Relaxed structures: HgZn3S4

The Zn and Hg atoms of HgZn3S4 were arranged in different patterns on the sites that they share. All patterns used one cell of 16 atoms with 8 of these sites, and the atoms and the lattice relaxed.

HgZn3S4 (P-43m), P-43m order, relaxed in HSE06 (VASP):
{"group": "P-43m", "cell": {"a": 5.548}, "sites": [["Hg", "1a", 0, 0, 0], ["S", "4e", 0.2632, 0.2632, 0.2632], ["Zn", "3c", 0, 0.5, 0.5]]}

HgZn3S4 (Amm2), Ima2 order, relaxed in HSE06 (VASP):
{"group": "Amm2", "cell": {"a": 3.913, "b": 7.856, "c": 11.132}, "sites": [["Hg", "2b", 0.5, 0, 0.0033], ["S", "2a", 0, 0, 0.3741], ["S", "2a", 0, 0, 0.8611], ["S", "4e", 0.5, 0.2364, 0.6314], ["Zn", "2b", 0.5, 0, 0.4988], ["Zn", "4d", 0, 0.2486, 0.25]]}
